Relaxed structures: WO2

One point defect at a time was put into WO2: O vacancy; W vacancy; W interstitial. The perfect cell has 24 atoms. Its lattice was held, and the atoms relaxed.

A neutral O vacancy in WO2 (P63/mmc), 24-atom cell, relaxed in rev-vdW-DF2 (VASP):
{"group": "P3m1", "cell": {"a": 5.664, "c": 10.04}, "sites": [["O", "1a", 0, 0, 0.8721], ["O", "1c", "2/3", "1/3", 0.1278], ["O", "1c", "2/3", "1/3", 0.3744], ["O", "3d", 0.1663, 0.3325, 0.3745], ["O", "3d", 0.1668, 0.3337, 0.1277], ["O", "3d", 0.5002, 0.0003, 0.6258], ["O", "3d", 0.501, 0.0019, 0.8724], ["W", "1a", 0, 0, 0.2506], ["W", "1c", "2/3", "1/3", 0.7484], ["W", "3d", 0.166, 0.3319, 0.7485], ["W", "3d", 0.5, 0.0001, 0.2511]]}

A neutral W vacancy in WO2 (P63/mmc), 24-atom cell, relaxed in rev-vdW-DF2 (VASP):
{"group": "P-6m2", "cell": {"a": 5.664, "c": 10.04}, "sites": [["O", "2g", 0, 0, 0.3768], ["O", "2i", "2/3", "1/3", 0.1169], ["O", "6n", 0.1787, 0.3574, 0.1202], ["O", "6n", 0.5001, 0.0002, 0.377], ["W", "1f", "2/3", "1/3", 0.5], ["W", "3j", 0.0209, 0.5104, 0], ["W", "3k", 0.1666, 0.3332, 0.5]]}

A neutral W interstitial in WO2 (P63/mmc), 24-atom cell, spin-polarized, relaxed in rev-vdW-DF2 (VASP):
{"group": "P-3m1", "cell": {"a": 5.664, "c": 10.04}, "sites": [["O", "2d", "1/3", "2/3", 0.6099], ["O", "2d", "1/3", "2/3", 0.8629], ["O", "6i", 0.1676, 0.3352, 0.1313], ["O", "6i", 0.1679, 0.3358, 0.3868], ["W", "1a", 0, 0, 0], ["W", "2c", 0, 0, 0.2677], ["W", "6i", 0.0047, 0.5024, 0.7356]]}
